Relaxed structures: ZnGeN2

Shear strain was applied to ZnGeN2 between [001] and [010]. The strain is the decrease of the right angle between them, in hundredths of a radian. Only the atoms relaxed in the strained cells.

ZnGeN2 (Pna21), +1.5% shear strain between [001] and [010], relaxed in PBEsol (Quantum ESPRESSO):
{"group": "Pc", "cell": {"a": 5.187, "b": 5.444, "c": 8.184, "beta": 128.46}, "sites": [["Ge", "2a", 0.625, 0.3272, 0.6258], ["Ge", "2a", 0.8752, 0.1727, 0.3749], ["N", "2a", 0.2506, 0.317, 0.6108], ["N", "2a", 0.5287, 0.1827, 0.3883], ["N", "2a", 0.7479, 0.347, 0.1385], ["N", "2a", 0.969, 0.1534, 0.8603], ["Zn", "2a", 0.1261, 0.334, 0.1254], ["Zn", "2a", 0.3755, 0.1661, 0.8761]]}

ZnGeN2 (Pna21), +3% shear strain between [001] and [010], relaxed in PBEsol (Quantum ESPRESSO):
{"group": "Pc", "cell": {"a": 5.187, "b": 5.444, "c": 8.124, "beta": 127.94}, "sites": [["Ge", "2a", 0.6248, 0.3271, 0.6261], ["Ge", "2a", 0.876, 0.1727, 0.3752], ["N", "2a", 0.2499, 0.3169, 0.6103], ["N", "2a", 0.5285, 0.1824, 0.3879], ["N", "2a", 0.7477, 0.3473, 0.1379], ["N", "2a", 0.968, 0.1534, 0.8597], ["Zn", "2a", 0.1275, 0.3341, 0.126], ["Zn", "2a", 0.3756, 0.1662, 0.8769]]}

ZnGeN2 (Pna21), +4.5% shear strain between [001] and [010], relaxed in PBEsol (Quantum ESPRESSO):
{"group": "Pc", "cell": {"a": 5.188, "b": 5.444, "c": 8.063, "beta": 127.42}, "sites": [["Ge", "2a", 0.6246, 0.327, 0.6264], ["Ge", "2a", 0.8767, 0.1727, 0.3754], ["N", "2a", 0.2492, 0.3168, 0.6099], ["N", "2a", 0.5283, 0.182, 0.3874], ["N", "2a", 0.7475, 0.3476, 0.1373], ["N", "2a", 0.9671, 0.1535, 0.859], ["Zn", "2a", 0.1289, 0.3341, 0.1267], ["Zn", "2a", 0.3757, 0.1664, 0.8777]]}
